Magnetic moments of Mg3Ni3MnO8 (R-3m)

The starting structure is Materials Project mp-1222170.

VASP relaxed the atoms and the lattice in PBE+U, with PBE PAW potentials (O, Mg, Mn_pv, Ni_pv), a 520 eV cutoff, Gaussian smearing of 0.05 eV, U = 3.9 eV on Mn d, U = 6.2 eV on Ni d and 5×5×5 k-points along the computed cell's own vectors. r2SCAN was run once at that geometry, with no U, from the same starting spins. The spins are collinear and spin–orbit coupling is left out, so no moment has an orbital part. An atom's moment is the part within a sphere round it, so the atoms' moments needn't add up to the cell's. In a test, such moments on V to Ni lay typically 0.2 to 0.4 μB from measured ordered moments. In a test, a search of spin orders like the one below ended with antiparallel spins for three in four known antiferromagnets, and with parallel ones for seven in eight ferromagnets.

Computing times, on virtual CPUs of a shared Intel Xeon server
Method | k-points | Work | Runs | Total CPU time
PBE+U (VASP) | 5×5×5 | 1 cell of 15 atoms, relaxed | 12 | 71 min
r2SCAN (VASP) | 5×5×5 | 1 cell of 15 atoms, fixed geometry | 1 | 14 min
A total includes any relaxation, mostly from another method's geometry, and further runs for band edges, spin states, other properties or references, whose cells and meshes can differ.

The PBE+U formation energy is against the pure elements, each relaxed by the same method but with no U on Mn or Ni. It includes the fitted corrections of Wang et al. (2021) that the Materials Project uses: −0.687 eV for each O, −1.668 eV for each Mn and −2.541 eV for each Ni. In a test on known compounds, such values lay typically 0.05 eV per atom from measured enthalpies, and over 0.18 in one case of ten. It doesn't show whether the crystal is stable against other compounds.

The crystal is trigonal (R-3m). Its 15-atom cell in JSON:
{"lattice_angstrom": [[2.9902, 1.7264, 4.833], [-2.9902, 1.7264, 4.833], [0.0, -3.4528, 4.833]], "species": ["O", "O", "O", "O", "O", "O", "O", "O", "Mg", "Mg", "Mg", "Mn", "Ni", "Ni", "Ni"], "fractional": [[0.7487, 0.7487, 0.7487], [0.2513, 0.2513, 0.2513], [0.7707, 0.7707, 0.2301], [0.2301, 0.7707, 0.7707], [0.7707, 0.2301, 0.7707], [0.2293, 0.2293, 0.7699], [0.7699, 0.2293, 0.2293], [0.2293, 0.7699, 0.2293], [0.5, 0.5, 0.0], [0.0, 0.5, 0.5], [0.5, 0.0, 0.5], [0.0, 0.0, 0.0], [0.0, 0.0, 0.5], [0.5, 0.0, 0.0], [0.0, 0.5, 0.0]]}

Spin moments in μB, in the same order of atoms:
PBE+U: 0.09 0.09 0.09 0.09 0.09 0.09 0.09 0.09 0.01 0.01 0.01 −3.11 1.77 1.77 1.77
r2SCAN: 0.14 0.14 0.10 0.10 0.10 0.10 0.10 0.10 0.01 0.01 0.01 −2.93 1.66 1.66 1.66

Net spin moment of the 15-atom cell: PBE+U gives 3.00 μB, r2SCAN gives 3.00 μB
Formation energy: PBE+U gives −2.129 eV/atom
Volume: PBE+U gives 9.98 Å³ per atom

In PBE+U the state given has antiparallel spins that don't cancel, and a gap at the computed k-points. Its spins started with sizes of 5 μB on Mn and 3 μB on Ni. The crystal was first relaxed from a start with parallel spins, and two other patterns of signs were then tried at that geometry. The lower lay 9 meV per atom of Mn or Ni below the first state, so it was relaxed in its turn and is the one given. The first had parallel spins, with a net moment of 9.00 μB for this cell. So small a difference leaves the true order open. The relaxation kept the symmetry of the atoms and their starting spins. Any distortions of under 0.02 Å were then averaged out.